Relaxed structures: In3GaSe4

Biaxial strain was applied to In3GaSe4 in the (0001) plane. Positive strain is tensile. The atoms and the rest of the lattice relaxed, so that the only stress is the imposed one.

In3GaSe4 (R3m), -1.5% biaxial strain in the (0001) plane, relaxed in r2SCAN+D3(BJ):
{"group": "R3m", "cell": {"a": 3.892, "c": 50.676}, "sites": [["Ga", "3a", 0, 0, 0.4993], ["In", "3a", 0, 0, 0.4477], ["In", "3a", 0, 0, 0.9441], ["In", "3a", 0, 0, 0.999], ["Se", "3a", 0, 0, 0.0881], ["Se", "3a", 0, 0, 0.1877], ["Se", "3a", 0, 0, 0.5844], ["Se", "3a", 0, 0, 0.692]]}

In3GaSe4 (R3m), -1.5% biaxial strain in the (0001) plane, relaxed in rVV10:
{"group": "R3m", "cell": {"a": 3.988, "c": 50.255}, "sites": [["Ga", "3a", 0, 0, 0.5], ["In", "3a", 0, 0, 0.447], ["In", "3a", 0, 0, 0.9434], ["In", "3a", 0, 0, 0.9997], ["Se", "3a", 0, 0, 0.0868], ["Se", "3a", 0, 0, 0.189], ["Se", "3a", 0, 0, 0.5832], ["Se", "3a", 0, 0, 0.6933]]}

In3GaSe4 (R3m), -1.5% biaxial strain in the (0001) plane, relaxed in r2SCAN+D3(BJ)-ATM:
{"group": "R3m", "cell": {"a": 3.896, "c": 50.921}, "sites": [["Ga", "3a", 0, 0, 0.5008], ["In", "3a", 0, 0, 0.0011], ["In", "3a", 0, 0, 0.0557], ["In", "3a", 0, 0, 0.5522], ["Se", "3a", 0, 0, 0.3083], ["Se", "3a", 0, 0, 0.4153], ["Se", "3a", 0, 0, 0.8126], ["Se", "3a", 0, 0, 0.9117]]}

In3GaSe4 (R3m), -1.5% biaxial strain in the (0001) plane, relaxed in HSE06+D3(BJ):
{"group": "R3m", "cell": {"a": 3.855, "c": 49.233}, "sites": [["Ga", "3a", 0, 0, 0.5001], ["In", "3a", 0, 0, 0.0004], ["In", "3a", 0, 0, 0.0563], ["In", "3a", 0, 0, 0.5529], ["Se", "3a", 0, 0, 0.3066], ["Se", "3a", 0, 0, 0.4168], ["Se", "3a", 0, 0, 0.8111], ["Se", "3a", 0, 0, 0.9134]]}

In3GaSe4 (R3m), +1.5% biaxial strain in the (0001) plane, relaxed in r2SCAN+D3(BJ):
{"group": "R3m", "cell": {"a": 4.011, "c": 49.605}, "sites": [["Ga", "3a", 0, 0, 0.5001], ["In", "3a", 0, 0, 0.0004], ["In", "3a", 0, 0, 0.0565], ["In", "3a", 0, 0, 0.5529], ["Se", "3a", 0, 0, 0.3081], ["Se", "3a", 0, 0, 0.4155], ["Se", "3a", 0, 0, 0.8124], ["Se", "3a", 0, 0, 0.9117]]}

In3GaSe4 (R3m), +1.5% biaxial strain in the (0001) plane, relaxed in rVV10:
{"group": "R3m", "cell": {"a": 4.11, "c": 49.068}, "sites": [["Ga", "3a", 0, 0, 0.4993], ["In", "3a", 0, 0, 0.0574], ["In", "3a", 0, 0, 0.5538], ["In", "3a", 0, 0, 0.9996], ["Se", "3a", 0, 0, 0.3067], ["Se", "3a", 0, 0, 0.4169], ["Se", "3a", 0, 0, 0.8109], ["Se", "3a", 0, 0, 0.9132]]}

In3GaSe4 (R3m), +1.5% biaxial strain in the (0001) plane, relaxed in r2SCAN+D3(BJ)-ATM:
{"group": "R3m", "cell": {"a": 4.015, "c": 49.825}, "sites": [["Ga", "3a", 0, 0, 0.4997], ["In", "3a", 0, 0, 0.4472], ["In", "3a", 0, 0, 0.9436], ["In", "3a", 0, 0, 0.9995], ["Se", "3a", 0, 0, 0.0885], ["Se", "3a", 0, 0, 0.1874], ["Se", "3a", 0, 0, 0.5848], ["Se", "3a", 0, 0, 0.6916]]}

In3GaSe4 (R3m), +1.5% biaxial strain in the (0001) plane, relaxed in HSE06+D3(BJ):
{"group": "R3m", "cell": {"a": 3.972, "c": 48.23}, "sites": [["Ga", "3a", 0, 0, 0.4996], ["In", "3a", 0, 0, 0.057], ["In", "3a", 0, 0, 0.5536], ["In", "3a", 0, 0, 0.9998], ["Se", "3a", 0, 0, 0.3068], ["Se", "3a", 0, 0, 0.4166], ["Se", "3a", 0, 0, 0.8112], ["Se", "3a", 0, 0, 0.9131]]}

In3GaSe4 (R3m), +3% biaxial strain in the (0001) plane, relaxed in r2SCAN+D3(BJ):
{"group": "R3m", "cell": {"a": 4.07, "c": 49.017}, "sites": [["Ga", "3a", 0, 0, 0.4998], ["In", "3a", 0, 0, 0], ["In", "3a", 0, 0, 0.0569], ["In", "3a", 0, 0, 0.5533], ["Se", "3a", 0, 0, 0.3082], ["Se", "3a", 0, 0, 0.4155], ["Se", "3a", 0, 0, 0.8124], ["Se", "3a", 0, 0, 0.9117]]}

In3GaSe4 (R3m), +3% biaxial strain in the (0001) plane, relaxed in rVV10:
{"group": "R3m", "cell": {"a": 4.17, "c": 48.464}, "sites": [["Ga", "3a", 0, 0, 0.4989], ["In", "3a", 0, 0, 0.0578], ["In", "3a", 0, 0, 0.5541], ["In", "3a", 0, 0, 0.9992], ["Se", "3a", 0, 0, 0.3067], ["Se", "3a", 0, 0, 0.4169], ["Se", "3a", 0, 0, 0.8108], ["Se", "3a", 0, 0, 0.9131]]}

In3GaSe4 (R3m), +3% biaxial strain in the (0001) plane, relaxed in r2SCAN+D3(BJ)-ATM:
{"group": "R3m", "cell": {"a": 4.074, "c": 49.224}, "sites": [["Ga", "3a", 0, 0, 0.4999], ["In", "3a", 0, 0, 0.0001], ["In", "3a", 0, 0, 0.0568], ["In", "3a", 0, 0, 0.5532], ["Se", "3a", 0, 0, 0.3084], ["Se", "3a", 0, 0, 0.4152], ["Se", "3a", 0, 0, 0.8126], ["Se", "3a", 0, 0, 0.9115]]}

In3GaSe4 (R3m), +3% biaxial strain in the (0001) plane, relaxed in HSE06+D3(BJ):
{"group": "R3m", "cell": {"a": 4.031, "c": 47.687}, "sites": [["Ga", "3a", 0, 0, 0.4992], ["In", "3a", 0, 0, 0.0574], ["In", "3a", 0, 0, 0.5539], ["In", "3a", 0, 0, 0.9994], ["Se", "3a", 0, 0, 0.3069], ["Se", "3a", 0, 0, 0.4166], ["Se", "3a", 0, 0, 0.8112], ["Se", "3a", 0, 0, 0.913]]}

In3GaSe4 (R3m), +3% biaxial strain in the (0001) plane, other dimensions held, relaxed in r2SCAN+D3(BJ):
{"group": "R3m", "cell": {"a": 4.07, "c": 50.158}, "sites": [["Ga", "3a", 0, 0, 0.5004], ["In", "3a", 0, 0, 0.0005], ["In", "3a", 0, 0, 0.0563], ["In", "3a", 0, 0, 0.5528], ["Se", "3a", 0, 0, 0.3091], ["Se", "3a", 0, 0, 0.4144], ["Se", "3a", 0, 0, 0.8133], ["Se", "3a", 0, 0, 0.9108]]}

In3GaSe4 (R3m), +3% biaxial strain in the (0001) plane, other dimensions held, relaxed in rVV10:
{"group": "R3m", "cell": {"a": 4.17, "c": 49.655}, "sites": [["Ga", "3a", 0, 0, 0.4995], ["In", "3a", 0, 0, 0.0572], ["In", "3a", 0, 0, 0.5537], ["In", "3a", 0, 0, 0.9997], ["Se", "3a", 0, 0, 0.3076], ["Se", "3a", 0, 0, 0.4159], ["Se", "3a", 0, 0, 0.8117], ["Se", "3a", 0, 0, 0.9123]]}

In3GaSe4 (R3m), +3% biaxial strain in the (0001) plane, other dimensions held, relaxed in r2SCAN+D3(BJ)-ATM:
{"group": "R3m", "cell": {"a": 4.074, "c": 50.397}, "sites": [["Ga", "3a", 0, 0, 0.5005], ["In", "3a", 0, 0, 0.0006], ["In", "3a", 0, 0, 0.0562], ["In", "3a", 0, 0, 0.5527], ["Se", "3a", 0, 0, 0.3094], ["Se", "3a", 0, 0, 0.4141], ["Se", "3a", 0, 0, 0.8136], ["Se", "3a", 0, 0, 0.9105]]}

In3GaSe4 (R3m), +3% biaxial strain in the (0001) plane, other dimensions held, relaxed in HSE06+D3(BJ):
{"group": "R3m", "cell": {"a": 4.031, "c": 48.746}, "sites": [["Ga", "3a", 0, 0, 0.4998], ["In", "3a", 0, 0, 0.0568], ["In", "3a", 0, 0, 0.5535], ["In", "3a", 0, 0, 0.9999], ["Se", "3a", 0, 0, 0.3077], ["Se", "3a", 0, 0, 0.4156], ["Se", "3a", 0, 0, 0.812], ["Se", "3a", 0, 0, 0.9122]]}
